Computed properties of Y8C3NSe4 (R-3m)

The starting structure is a calculated one from the Alexandria database (agm004717670).

r2SCAN: meta-GGA DFT (our DFT code), gave the structure
PBEsol: plane-wave DFT (our DFT code), relaxed for itself
PET-MAD-S 1.6: machine-learned potential, relaxed for itself

Computing times, on virtual CPUs of a shared AMD EPYC server
Method | k-points | One run
r2SCAN (our DFT code) | 5×5×5 | 82 s on 1 CPU
r2SCAN (VASP) | 5×5×5 | not given
PBEsol (our DFT code) | 5×5×5 | 38 s on 1 CPU
v2-sregTM (VASP) | 5×5×5 | not given
r2SCAN+SOC (our DFT code) | 5×5×5 | 1.8 min on 2 CPUs
HSE06 (our DFT code) | 5×5×5 | 44 s on 8 CPUs
PET-MAD-S 1.6 | n/a | under 1 s on 1 CPU
One run is the wall time to compute the 16-atom cell from scratch, at fixed geometry with those k-points, plus any analysis of its bands, orbitals and charges, which differs between methods.

The formation energy's elemental references include diamond-cubic C. The density of states is a broadened average over interpolated bands, and can be 20% or more from the value at the Fermi level itself.

Property | r2SCAN | PBEsol | PET-MAD-S 1.6
Formation energy (eV/atom) | −1.604 | −1.406 | −1.605
Bulk modulus (GPa) | n/a | 109 | 95
Density of states within 0.4 eV of E_F (states/eV per atom) | 0.16 | 0.16 | n/a
Shear modulus (GPa) | n/a | 75 | 75

At 0 K, PBEsol finds no imaginary vibration at the zone centre.

data_Y8C3NSe4
_symmetry_space_group_name_H-M 'R-3m'
_symmetry_Int_Tables_number 166
_cell_length_a 7.49
_cell_length_b 7.49
_cell_length_c 19.58
_cell_angle_alpha 90
_cell_angle_beta 90
_cell_angle_gamma 120
loop_
_atom_site_label
_atom_site_fract_x
_atom_site_fract_y
_atom_site_fract_z
C1 0 0.5 0.5
N1 0 0 0.5
Se1 0 0 0
Se2 0 0.5 0
Y1 0 0 0.2352
Y2 0.166 0.3321 0.0993